Relaxed structures: Pb5CdSe3Te3

One point defect at a time was put into Pb5CdSe3Te3: Te vacancy (site 3 of 3); Te-on-Pb antisite (site 1 of 5); Pb vacancy (site 5 of 5). The perfect cell has 24 atoms. Its lattice was held, and the atoms relaxed.

Pb5CdSe3Te3 (Pmm2), relaxed in r2SCAN+rVV10:
{"group": "Pmm2", "cell": {"a": 4.411, "b": 6.255, "c": 13.264}, "sites": [["Cd", "1c", 0.5, 0, 0.8513], ["Pb", "1b", 0, 0.5, 0.3416], ["Pb", "1b", 0, 0.5, 0.656], ["Pb", "1b", 0, 0.5, 0.9948], ["Pb", "1c", 0.5, 0, 0.169], ["Pb", "1c", 0.5, 0, 0.4995], ["Se", "1a", 0, 0, 0.3293], ["Se", "1a", 0, 0, 0.9873], ["Se", "1d", 0.5, 0.5, 0.4972], ["Te", "1a", 0, 0, 0.6792], ["Te", "1d", 0.5, 0.5, 0.1679], ["Te", "1d", 0.5, 0.5, 0.8268]]}

A neutral Te vacancy (site 3 of 3) in Pb5CdSe3Te3 (Pmm2), 24-atom cell, relaxed in r2SCAN:
23
Lattice="4.4388 -6.2937 0 4.4388 6.2937 0 -4.4388 0 13.4242" pbc="T T T"
Pb 2.219 0.037 2.079
Pb 6.658 -0.037 2.079
Te 2.219 3.147 2.174
Te 2.219 -3.147 2.279
Pb 4.546 -3.147 4.502
Pb 4.332 3.147 4.502
Se 0 0 4.572
Se 4.439 0 4.572
Pb 2.219 0.004 6.59
Pb 6.658 -0.004 6.59
Se 2.219 3.147 6.708
Se 2.219 -3.147 6.841
Pb 0.078 -3.147 8.845
Pb -0.078 3.147 8.845
Te 0 0 9.349
Te 4.439 0 9.349
Te 2.219 -3.147 11.236
Cd 2.219 -0.109 11.364
Cd -2.219 0.109 11.364
Pb -0.384 -3.147 13.114
Pb 0.384 3.147 13.114
Se 0 0 13.384
Se 4.439 0 13.384

A neutral Te vacancy (site 3 of 3) in Pb5CdSe3Te3 (Pmm2), 24-atom cell, relaxed in PBEsol:
23
Lattice="4.3859 -6.2127 0 4.3859 6.2127 0 -4.3859 0 13.1448" pbc="T T T"
Te 2.193 3.106 1.951
Te 2.193 -3.106 2.206
Pb 2.193 0.025 2.206
Pb 6.579 -0.025 2.206
Pb 4.475 -3.106 4.398
Se 0 0 4.413
Se 4.386 0 4.413
Pb 4.296 3.106 4.398
Se 2.193 3.106 6.543
Pb 2.193 -6.199 6.577
Se 2.193 -3.106 6.607
Pb 2.193 -0.014 6.577
Pb 0.017 -3.106 8.636
Pb -0.017 3.106 8.636
Te 0 0 9.085
Te 4.386 0 9.085
Te 2.193 -3.106 10.921
Cd 2.193 -0.112 11.234
Cd -2.193 0.112 11.234
Pb -0.289 -3.106 12.85
Pb 0.289 3.106 12.85
Se 0 0 13.067
Se 4.386 0 13.067

A neutral Te vacancy (site 3 of 3) in Pb5CdSe3Te3 (Pmm2), 24-atom cell, relaxed in r2SCAN+rVV10:
23
Lattice="4.4109 -6.2549 0 4.4109 6.2549 0 -4.4109 0 13.2636" pbc="T T T"
Te 2.205 3.127 2.076
Te 2.205 -3.127 2.231
Pb 2.205 0.034 2.155
Pb 6.616 -0.034 2.155
Pb 4.505 -3.127 4.44
Pb 4.317 3.127 4.44
Se 0 0 4.47
Se 4.411 0 4.47
Pb 2.205 -0.015 6.583
Pb 6.616 0.015 6.583
Se 2.205 3.127 6.617
Se 2.205 -3.127 6.75
Pb 0.019 -3.127 8.756
Pb -0.019 3.127 8.756
Te 0 0 9.178
Te 4.411 0 9.178
Te 2.205 -3.127 11.067
Cd 2.205 -0.091 11.288
Cd -2.205 0.091 11.288
Pb -0.352 -3.127 12.93
Pb 0.352 3.127 12.93
Se 0 0 13.19
Se 4.411 0 13.19

A neutral Te-on-Pb antisite (site 1 of 5) in Pb5CdSe3Te3 (Pmm2), 24-atom cell, spin-polarized, relaxed in r2SCAN:
24
Lattice="4.4388 -6.2937 0 4.4388 6.2937 0 -4.4388 0 13.4242" pbc="T T T"
Te 2.348 -3.147 2.354
Pb 2.219 0 2.434
Pb 6.658 0 2.434
Te 2.091 3.147 2.354
Te 4.439 -3.147 4.423
Se 0 -0.209 4.423
Se 4.439 0.209 4.423
Pb 4.439 3.147 4.599
Se 2.284 -3.147 6.632
Se 2.155 3.147 6.632
Pb -2.219 0 6.71
Pb 2.219 0 6.71
Pb 0 -3.147 8.702
Pb 0 3.147 8.726
Te 0 -0.004 9.076
Te 4.439 0.004 9.076
Te 2.236 -3.147 11.109
Te 2.203 3.147 11.109
Cd -2.219 0 11.494
Cd 2.219 0 11.494
Se 0 0.007 13.223
Se 4.439 -0.007 13.223
Pb 0 -3.147 13.301
Pb 0 3.147 13.278

A neutral Te-on-Pb antisite (site 1 of 5) in Pb5CdSe3Te3 (Pmm2), 24-atom cell, spin-polarized, relaxed in PBEsol:
24
Lattice="4.3859 -6.2127 0 4.3859 6.2127 0 -4.3859 0 13.1448" pbc="T T T"
Pb 2.193 0 2.233
Pb 6.579 0 2.233
Te 2.276 -3.106 2.257
Te 2.11 3.106 2.257
Te 4.386 -3.106 4.429
Se 0 -0.11 4.376
Se 4.386 0.11 4.376
Pb 4.386 3.106 4.467
Se 2.281 -3.106 6.467
Pb 2.193 0 6.544
Pb 6.579 0 6.544
Se 2.104 3.106 6.467
Pb 0 -3.106 8.553
Pb 0 3.106 8.59
Te 0 -0.005 8.978
Te 4.386 0.005 8.978
Te 2.2 -3.106 10.867
Te 2.185 3.106 10.867
Cd -2.193 0 11.179
Cd 2.193 0 11.179
Pb 0 -3.106 13.045
Se 0 0.004 13.028
Se 4.386 -0.004 13.028
Pb 0 3.106 13.088

A neutral Te-on-Pb antisite (site 1 of 5) in Pb5CdSe3Te3 (Pmm2), 24-atom cell, spin-polarized, relaxed in r2SCAN+rVV10:
24
Lattice="4.4109 -6.2549 0 4.4109 6.2549 0 -4.4109 0 13.2636" pbc="T T T"
Te 2.308 -3.127 2.31
Pb 2.205 0 2.299
Pb 6.616 0 2.299
Te 2.103 3.127 2.31
Te 4.411 -3.127 4.44
Se 0 -0.184 4.391
Se 4.411 0.184 4.391
Pb 4.411 3.127 4.531
Se 2.288 -3.127 6.544
Se 2.123 3.127 6.544
Pb 2.205 0 6.578
Pb 6.616 0 6.578
Pb 0 -3.127 8.638
Pb 0 3.127 8.66
Te 0 -0.005 9.019
Te 4.411 0.005 9.019
Te 2.217 -3.127 10.983
Te 2.194 3.127 10.983
Cd -2.205 0 11.288
Cd 2.205 0 11.288
Se 0 0.007 13.12
Se 4.411 -0.007 13.12
Pb 0 -3.127 13.167
Pb 0 3.127 13.191

A neutral Pb vacancy (site 5 of 5) in Pb5CdSe3Te3 (Pmm2), 24-atom cell, relaxed in r2SCAN:
23
Lattice="4.4388 -6.2937 0 4.4388 6.2937 0 -4.4388 0 13.4242" pbc="T T T"
Te 2.219 -3.29 2.229
Te 2.219 3.29 2.229
Pb 2.219 0 2.272
Pb 4.439 -3.147 4.519
Se 0.2 0 4.537
Se 4.239 0 4.537
Pb 4.439 3.147 4.519
Pb 6.658 0 6.507
Pb 2.219 0 6.57
Se 2.219 -3.145 6.655
Se 2.219 3.145 6.655
Pb 0 -3.147 8.786
Pb 0 3.147 8.786
Te -0.276 0 9.042
Te 4.715 0 9.042
Te 2.219 -2.8 11.086
Te 2.219 2.8 11.086
Cd -2.219 0 11.391
Cd 2.219 0 11.963
Se -4.228 0 13.226
Se -0.211 0 13.226
Pb 0 -3.147 13.422
Pb 0 3.147 13.422

A neutral Pb vacancy (site 5 of 5) in Pb5CdSe3Te3 (Pmm2), 24-atom cell, relaxed in PBEsol:
23
Lattice="4.3859 -6.2127 0 4.3859 6.2127 0 -4.3859 0 13.1448" pbc="T T T"
Te 2.193 -3.239 2.209
Pb 2.193 0 2.171
Te 2.193 3.239 2.209
Pb 4.386 -3.106 4.431
Se 0.123 0 4.437
Se 4.263 0 4.437
Pb 4.386 3.106 4.431
Pb 2.193 0 6.448
Pb 6.579 0 6.436
Se 2.193 -3.12 6.541
Se 2.193 3.12 6.541
Pb 0 -3.106 8.605
Pb 0 3.106 8.605
Te -0.13 0 8.945
Te 4.515 0 8.945
Te 2.193 -2.875 10.875
Te 2.193 2.875 10.875
Cd -2.193 0 11.134
Cd 2.193 0 11.427
Se -4.214 0 12.932
Se -0.172 0 12.932
Pb 0 -3.106 13.138
Pb 0 3.106 13.138

A neutral Pb vacancy (site 5 of 5) in Pb5CdSe3Te3 (Pmm2), 24-atom cell, relaxed in r2SCAN+rVV10:
23
Lattice="4.4109 -6.2549 0 4.4109 6.2549 0 -4.4109 0 13.2636" pbc="T T T"
Pb 4.411 -3.127 0
Pb 4.411 3.127 0
Te 2.205 -3.289 2.224
Pb 2.205 0 2.226
Te 2.205 3.289 2.224
Pb 4.411 -3.127 4.463
Se 0.129 0 4.455
Se 4.281 0 4.455
Pb 4.411 3.127 4.463
Pb 2.205 0 6.474
Pb 6.616 0 6.497
Se 2.205 -3.133 6.598
Se 2.205 3.133 6.598
Pb 0 -3.127 8.69
Pb 0 3.127 8.69
Te -0.15 0 8.97
Te 4.561 0 8.97
Te 2.205 -2.866 10.974
Te 2.205 2.866 10.974
Cd -2.205 0 11.212
Cd 2.205 0 11.688
Se -4.217 0 13.056
Se -0.194 0 13.056
